Crystal record: Ta3MoSi4 (Pm)

This crystal was built from Ti3MoSi4 (Pm; itself made from TiSi by substitution) by replacing Ti by Ta.

Method
The geometry is from PBE (VASP, 450 eV cutoff) under symmetry constraints. Values from the machine-learned potential PET-OMat-S follow a separate relaxation.

Computing times, on virtual CPUs of a shared server
Method | k-points | One run
PBE (VASP) | 8×10×6 | 2.9 min on 2 CPUs
SCAN (VASP) | 8×10×6 | 8.4 min on 2 CPUs
PET-OMat-S | n/a | under 1 s on 1 CPU
One run is the wall time to compute the 8-atom cell from scratch, at fixed geometry with those k-points, plus any analysis of its bands, orbitals and charges, which differs between methods.

The density of states is a broadened average over interpolated bands, and can be 20% or more from the value at the Fermi level itself.

Structure
data_Ta3MoSi4
_symmetry_space_group_name_H-M 'Pm'
_symmetry_Int_Tables_number 6
_cell_length_a 4.913
_cell_length_b 3.993
_cell_length_c 6.202
_cell_angle_alpha 90
_cell_angle_beta 90.75
_cell_angle_gamma 90
loop_
_atom_site_label
_atom_site_fract_x
_atom_site_fract_y
_atom_site_fract_z
Si1 0.845 0.5 0.5301
Si2 0.1444 0 0.4517
Si3 0.3657 0 0.961
Si4 0.641 0.5 0.0591
Ta1 0.36 0.5 0.6799
Ta2 0.8675 0 0.8241
Ta3 0.1364 0.5 0.1746
Mo1 0.64 0 0.3194

Stability
At 0 K, PET-OMat-S finds it unstable, with imaginary vibration in a supercell of 64 atoms (down to 38i cm⁻¹).

Properties
Method | Formation energy (eV/atom) | Volume per atom (Å³) | Bulk modulus (GPa) | Density of states at E_F (states/eV per atom)
PBE | −0.363 | 15.21 | n/a | 0.55
PET-OMat-S | −0.393 | 15.15 | 205 | n/a

It has no band gap in PBE, and the states at the Fermi level are mainly Ta d and Mo d.